Relaxed structures: MnCr2O4

In MnCr2O4, one O atom in 16 (site 1 of 2) was replaced by P or S. All runs used one cell of 28 atoms, in which the atoms and the lattice relaxed.

P substituting for O (site 1 of 2) in MnCr2O4 (I41md), 1 in 16, spin-polarized, relaxed in PBEsol (VASP):
28
Lattice="0 4.2631 -4.2631 0.0087 4.2314 4.2314 8.2147 0.0086 0.0086" pbc="T T T"
O 0.998 3.354 -3.294
Cr 7.219 3.187 -3.16
O 5.208 3.084 -3.01
Mn 2.071 2.157 -2.106
O 5.208 1.253 -1.18
O 1.147 5.462 -1.188
Cr 7.219 1.103 -1.076
O 7.137 3.146 -1.117
Cr 3.081 5.337 -1.059
Cr 5.147 3.213 -1.05
O 0.998 0.969 -0.909
O 3.152 3.342 -0.921
O 5.055 5.172 -0.922
Mn 4.181 0.008 0.008
Mn 0.046 4.284 0.021
O 7.271 0.908 0.908
O 5.055 3.341 0.909
O 3.165 5.199 0.936
Cr 1.044 1.082 1.082
Cr 3.081 3.205 1.074
Cr 5.149 5.329 1.066
O 3.054 1.199 1.199
O 1.147 3.075 1.199
O 7.146 5.465 1.202
Mn 5.796 1.829 1.829
O 3.097 3.06 3.06
P 7.044 3.087 3.087
Cr 1.068 3.214 3.214

S substituting for O (site 1 of 2) in MnCr2O4 (I41md), 1 in 16, spin-polarized, relaxed in PBEsol (VASP):
28
Lattice="0 4.2619 -4.2619 -0.0288 4.2197 4.2197 8.271 -0.0288 -0.0288" pbc="T T T"
O 0.996 3.332 -3.31
Cr 7.263 3.166 -3.145
O 5.256 3.059 -3.043
Mn 2.076 2.134 -2.128
O 5.256 1.219 -1.203
O 1.13 5.439 -1.209
Cr 7.263 1.117 -1.096
O 7.173 3.115 -1.147
Cr 5.153 3.191 -1.071
Cr 3.076 5.316 -1.075
O 0.996 0.952 -0.929
O 3.159 3.318 -0.944
O 5.04 5.145 -0.949
Mn 4.231 0.022 0.022
Mn 0.037 4.299 0.038
O 7.356 0.877 0.877
O 5.04 3.313 0.883
O 3.159 5.178 0.916
Cr 5.146 5.291 1.03
Cr 1.055 1.058 1.058
Cr 3.076 3.187 1.054
O 3.057 1.187 1.187
O 1.13 3.053 1.177
O 7.15 5.429 1.167
Mn 5.819 1.73 1.73
O 3.091 3.058 3.058
S 7.101 3.068 3.068
Cr 1.088 3.174 3.174
